Relaxed structures: Zr6GaAl

In Zr6GaAl, every Al atom was replaced by Si, Zn or Ge. Each began in the structure of Zr6GaAl, and the atoms and the lattice relaxed within its symmetry.

Zr6GaAl (P-6m2), relaxed in vdW-DF-cx (VASP):
{"group": "P-6m2", "cell": {"a": 6.111, "c": 5.016}, "sites": [["Al", "1b", 0, 0, 0.5], ["Ga", "1e", "2/3", "1/3", 0], ["Zr", "3j", 0.1623, 0.3246, 0], ["Zr", "3k", 0.505, 0.0099, 0.5]]}

Zr6GaAl (P-6m2), relaxed in N12 (VASP):
{"group": "P-6m2", "cell": {"a": 6.114, "c": 5.052}, "sites": [["Al", "1b", 0, 0, 0.5], ["Ga", "1e", "2/3", "1/3", 0], ["Zr", "3j", 0.162, 0.324, 0], ["Zr", "3k", 0.5057, 0.0114, 0.5]]}

Zr6GaSi (P-6m2), relaxed in vdW-DF-cx (VASP):
{"group": "P-6m2", "cell": {"a": 6.051, "c": 4.974}, "sites": [["Ga", "1e", "2/3", "1/3", 0], ["Si", "1b", 0, 0, 0.5], ["Zr", "3j", 0.1611, 0.3221, 0], ["Zr", "3k", 0.5041, 0.0082, 0.5]]}

Zr6GaSi (P-6m2), relaxed in N12 (VASP):
{"group": "P-6m2", "cell": {"a": 6.05, "c": 4.978}, "sites": [["Ga", "1e", "2/3", "1/3", 0], ["Si", "1b", 0, 0, 0.5], ["Zr", "3j", 0.1608, 0.3216, 0], ["Zr", "3k", 0.5043, 0.0087, 0.5]]}

Zr6GaZn (P-6m2), relaxed in PBEsol (our DFT code):
{"group": "P-6m2", "cell": {"a": 6.07, "c": 4.985}, "sites": [["Ga", "1e", "2/3", "1/3", 0], ["Zn", "1b", 0, 0, 0.5], ["Zr", "3j", 0.1623, 0.3246, 0], ["Zr", "3k", 0.5057, 0.0114, 0.5]]}

Zr6GaZn (P-6m2), relaxed in vdW-DF-cx (VASP):
{"group": "P-6m2", "cell": {"a": 6.082, "c": 4.995}, "sites": [["Ga", "1e", "2/3", "1/3", 0], ["Zn", "1b", 0, 0, 0.5], ["Zr", "3j", 0.1624, 0.3249, 0], ["Zr", "3k", 0.5055, 0.0111, 0.5]]}

Zr6GaZn (P-6m2), relaxed in N12 (VASP):
{"group": "P-6m2", "cell": {"a": 6.092, "c": 5.031}, "sites": [["Ga", "1e", "2/3", "1/3", 0], ["Zn", "1b", 0, 0, 0.5], ["Zr", "3j", 0.1619, 0.3237, 0], ["Zr", "3k", 0.506, 0.012, 0.5]]}

Zr6GaGe (P-6m2), relaxed in PBEsol (our DFT code):
{"group": "P-6m2", "cell": {"a": 6.053, "c": 4.994}, "sites": [["Ga", "1e", "2/3", "1/3", 0], ["Ge", "1b", 0, 0, 0.5], ["Zr", "3j", 0.1619, 0.3239, 0], ["Zr", "3k", 0.5039, 0.0077, 0.5]]}

Zr6GaGe (P-6m2), relaxed in vdW-DF-cx (VASP):
{"group": "P-6m2", "cell": {"a": 6.068, "c": 5.01}, "sites": [["Ga", "1e", "2/3", "1/3", 0], ["Ge", "1b", 0, 0, 0.5], ["Zr", "3j", 0.1622, 0.3245, 0], ["Zr", "3k", 0.5037, 0.0074, 0.5]]}

Zr6GaGe (P-6m2), relaxed in N12 (VASP):
{"group": "P-6m2", "cell": {"a": 6.07, "c": 5.008}, "sites": [["Ga", "1e", "2/3", "1/3", 0], ["Ge", "1b", 0, 0, 0.5], ["Zr", "3j", 0.1617, 0.3234, 0], ["Zr", "3k", 0.504, 0.008, 0.5]]}
